Relaxed structures: Ti2Co

In Ti2Co, one Ti atom in 16 (6-fold site) was replaced by Zr or Nb. All runs used one cell of 24 atoms, in which the atoms and the lattice relaxed.

Ti2Co (Fd-3m), relaxed in r2SCAN:
{"group": "Fd-3m", "origin": 2, "cell": {"a": 11.165}, "sites": [["Co", "32e", 0.0328, 0.0328, 0.2172], ["Ti", "16c", 0, 0, 0], ["Ti", "48f", 0.0619, 0.375, 0.875]]}

Ti2Co (Fd-3m), relaxed in HSE06:
{"group": "Fd-3m", "origin": 2, "cell": {"a": 11.132}, "sites": [["Co", "32e", 0.0288, 0.0288, 0.2212], ["Ti", "16c", 0, 0, 0], ["Ti", "48f", 0.0603, 0.375, 0.875]]}

Zr substituting for Ti (6-fold site) in Ti2Co (Fd-3m), 1 in 16, relaxed in r2SCAN:
{"group": "R-3m", "cell": {"a": 8.042, "c": 19.037}, "sites": [["Co", "6c", 0, 0, 0.285], ["Co", "18h", 0.0677, 0.5338, 0.2631], ["Ti", "9e", 0, 0.5, 0], ["Ti", "18h", 0.0831, 0.5416, 0.6043], ["Ti", "18h", 0.0904, 0.5452, 0.8537], ["Zr", "3b", 0, 0, 0.5]]}

Zr substituting for Ti (6-fold site) in Ti2Co (Fd-3m), 1 in 16, relaxed in PBEsol:
{"group": "R-3m", "cell": {"a": 7.977, "c": 18.916}, "sites": [["Co", "6c", 0, 0, 0.2853], ["Co", "18h", 0.0696, 0.5348, 0.2634], ["Ti", "9e", 0, 0.5, 0], ["Ti", "18h", 0.0829, 0.5414, 0.6042], ["Ti", "18h", 0.0903, 0.5452, 0.8539], ["Zr", "3b", 0, 0, 0.5]]}

Zr substituting for Ti (6-fold site) in Ti2Co (Fd-3m), 1 in 16, relaxed in HSE06:
{"group": "R-3m", "cell": {"a": 8.016, "c": 18.981}, "sites": [["Co", "6c", 0, 0, 0.2815], ["Co", "18h", 0.0628, 0.5314, 0.2621], ["Ti", "9e", 0, 0.5, 0], ["Ti", "18h", 0.0848, 0.5424, 0.6039], ["Ti", "18h", 0.0918, 0.5459, 0.8534], ["Zr", "3b", 0, 0, 0.5]]}

Nb substituting for Ti (6-fold site) in Ti2Co (Fd-3m), 1 in 16, relaxed in r2SCAN:
{"group": "R-3m", "cell": {"a": 7.946, "c": 19.257}, "sites": [["Co", "6c", 0, 0, 0.2819], ["Co", "18h", 0.0823, 0.5412, 0.2613], ["Nb", "3b", 0, 0, 0.5], ["Ti", "9e", 0, 0.5, 0], ["Ti", "18h", 0.0839, 0.542, 0.6041], ["Ti", "18h", 0.0873, 0.5436, 0.8539]]}

Nb substituting for Ti (6-fold site) in Ti2Co (Fd-3m), 1 in 16, relaxed in PBEsol:
{"group": "R-3m", "cell": {"a": 7.881, "c": 19.143}, "sites": [["Co", "6c", 0, 0, 0.2828], ["Co", "18h", 0.0847, 0.5423, 0.2622], ["Nb", "3b", 0, 0, 0.5], ["Ti", "9e", 0, 0.5, 0], ["Ti", "18h", 0.0835, 0.5418, 0.6042], ["Ti", "18h", 0.0861, 0.543, 0.8541]]}

Nb substituting for Ti (6-fold site) in Ti2Co (Fd-3m), 1 in 16, relaxed in HSE06:
{"group": "R-3m", "cell": {"a": 7.937, "c": 19.124}, "sites": [["Co", "6c", 0, 0, 0.2797], ["Co", "18h", 0.0726, 0.5363, 0.26], ["Nb", "3b", 0, 0, 0.5], ["Ti", "9e", 0, 0.5, 0], ["Ti", "18h", 0.0858, 0.5429, 0.6037], ["Ti", "18h", 0.0892, 0.5446, 0.8535]]}
